Crystal record: VSn3S5Se3 (Pm)

The starting structure is that of SnS2 (P-3m1), with 1/4 of the Sn replaced by V and 3/8 of the S replaced by Se in one ordered arrangement.

Structure relaxed by rVV10 in our DFT code. Also run on that structure: the hybrid HSE06 (our DFT code).

Computing times, on virtual CPUs of a shared AMD EPYC server
Method | k-points | One run
rVV10 (our DFT code) | 5×8×2 | 2.3 min on 1 CPU
r2SCAN+rVV10 (our DFT code) | 5×8×2 | 64 s on 2 CPUs
HSE06 (our DFT code) | 5×8×2 | 4.2 min on 8 CPUs
HISS (our DFT code) | 3×5×1 | 2.3 min on 2 CPUs
One run is the wall time to compute the 12-atom cell from scratch, at fixed geometry with those k-points, plus any analysis of its bands, orbitals and charges, which differs between methods.

The formation energy's elemental references include the S8 molecule. HSE06 tends to make a metal's bands too wide and its moments too large, so a GGA is often nearer to measurement. Bulk VSn3S5Se3 was computed with parallel spins. At its relaxed geometry under rVV10, the lower of two antiparallel starts ends within 15 meV per magnetic atom, so the true order is left open. The geometry comes from the rVV10 functional, which tends to make lattice constants too large, by up to about 3%.

The crystal is monoclinic, Pm (No. 6), with a = 5.884 Å, b = 3.713 Å, c = 13.155 Å, β = 91.7°. Its sites are S 1a (0.752, 0, 0.8216), 1b (0.765, 1/2, 0.5925), 1a (0.763, 0, 0.3382), 1b (0.277, 1/2, 0.4155), 1a (0.258, 0, 0.1705); V 1b (0.934, 1/2, 0.7460); Se 1b (0.250, 1/2, 0.8958), 1a (0.231, 0, 0.6862), 1b (0.721, 1/2, 0.0821); Sn 1a (0.007, 0, 0.9997), 1a (0.037, 0, 0.4996), 1b (0.007, 1/2, 0.2523).

Property | Method and value
Formation energy (eV/atom) | rVV10 gives −0.486
Spin moment per atom (μB) | rVV10 gives 0.05, HSE06 gives 0.08
Volume per atom (Å³) | rVV10 gives 23.94
Bulk modulus (GPa) | rVV10 gives 31

It has no band gap in rVV10. It has none in HSE06 either. BEEF-vdW in the program VASP disagrees on the volume per atom, giving 25.89 Å³. r2SCAN+rVV10 in our DFT code disagrees on the formation energy, giving −0.610 eV/atom. Local-orbital PBEsol in the program CP2K has no result, as it failed a test of convergence.

At 0 K, rVV10 finds no imaginary vibration at the zone centre, though r2SCAN+rVV10 in our DFT code finds it unstable, with imaginary vibration at the zone centre (down to 141i cm⁻¹).